Crystal record: La6IrCo (R-3)

The starting structure is a calculated one from the Alexandria database (agm005730152).

How was it computed?
Structure relaxed by r2SCAN in our DFT code. Also run on that structure: the hybrid HSE06 (our DFT code). Relaxed separately: PBEsol (our DFT code) and the machine-learned potential PET-OMat-S.

Computing times, on virtual CPUs of a shared AMD EPYC server
Method | k-points | One run
r2SCAN (our DFT code) | 7×7×7 | 1.8 min on 2 CPUs
r2SCAN (VASP) | 7×7×7 | not given
PBEsol (our DFT code) | 7×7×7 | 2 min on 1 CPU
r2SCAN (our DFT code, second run) | 7×7×7 | 3.1 min on 2 CPUs
HSE06 (our DFT code) | 7×7×7 | 2 min on 12 CPUs
HISS (our DFT code) | 7×7×7 | 77 s on 12 CPUs
PET-OMat-S | n/a | under 1 s on 1 CPU
One run is the wall time to compute the 8-atom cell from scratch, at fixed geometry with those k-points, plus any analysis of its bands, orbitals and charges, which differs between methods.

The properties listed below are for a state with no moment on Co. HSE06 tends to make a metal's bands too wide and its moments too large, so a GGA is often nearer to measurement. The density of states is a broadened average over interpolated bands, and can be 20% or more from the value at the Fermi level itself.

Where are the atoms?
The crystal is trigonal, R-3 (No. 148, hexagonal axes), with a = 6.892 Å, c = 19.973 Å. Its sites are Co 3a (0, 0, 0); La 18f (0.3399, 0.0060, 0.2517); Ir 3b (0, 0, 1/2).

What does the calculation predict?
Method | Formation energy (eV/atom) | Volume per atom (Å³) | Bulk modulus (GPa) | Density of states at E_F (states/eV per atom)
r2SCAN | −0.239 | 34.24 | n/a | 0.98
HSE06 | n/a | n/a | n/a | 0.78
PBEsol | −0.188 | 32.31 | n/a | 1.07
PET-OMat-S | −0.244 | 34.21 | 35 | n/a

It has no band gap in r2SCAN. It has none in HSE06 or HISS either.

What is known of its stability?
At 0 K, PET-OMat-S finds no imaginary vibration in a supercell of 64 atoms.